Relaxed structures: Ni2GaAs

Films of Ni2GaAs were cut with (010) or (100) faces. Each has the bulk's composition, and bare surfaces. The in-plane lattice was held at the bulk's, and all atoms relaxed.

The (010) surface of Ni2GaAs (Pmn21), 10.9 Å film, relaxed in PBE:
16
Lattice="5.8451 0 0 0 3.4737 0 0 0 23.3519" pbc="T T F"
Ga 2.099 1.737 6.511
Ni 4.816 1.737 7.674
Ni 0.996 0 7.783
As 3.474 0 8.405
As 0.541 1.737 9.388
Ni 1.975 0 10.249
Ni 4.104 1.737 10.194
Ga 5.375 0 11.399
Ga 2.453 1.737 11.953
Ni 4.898 1.737 13.103
Ni 1.181 0 13.158
As 3.464 0 13.964
As 0.551 1.737 14.947
Ni 3.918 1.737 15.568
Ni 1.894 0 15.678
Ga 5.021 0 16.841

The (100) surface of Ni2GaAs (Pmn21), 10.4 Å film, relaxed in PBE:
24
Lattice="5.4447 0 0 0 5.8451 0 0 0 21.6752" pbc="T T F"
As 0.363 3.356 6.367
Ni 1.244 1.202 6.723
Ni 4.102 1.841 6.74
Ga 3.052 5.504 6.652
As 5.137 0.447 8.247
Ni 4.227 4.035 8.21
Ni 1.347 4.673 8.165
Ga 2.427 2.469 8.296
Ga 2.985 5.277 9.946
Ni 1.257 1.093 10.014
Ni 4.117 1.788 9.96
As 0.385 3.386 9.957
As 5.059 0.463 11.718
Ga 2.46 2.354 11.73
Ni 4.187 4.016 11.662
Ni 1.328 4.711 11.715
As 0.308 3.369 13.428
Ga 3.018 5.392 13.379
Ni 1.218 1.113 13.466
Ni 4.097 1.751 13.51
Ni 1.343 4.763 14.936
Ga 2.393 2.581 15.023
Ni 4.201 4.124 14.952
As 5.082 0.433 15.308
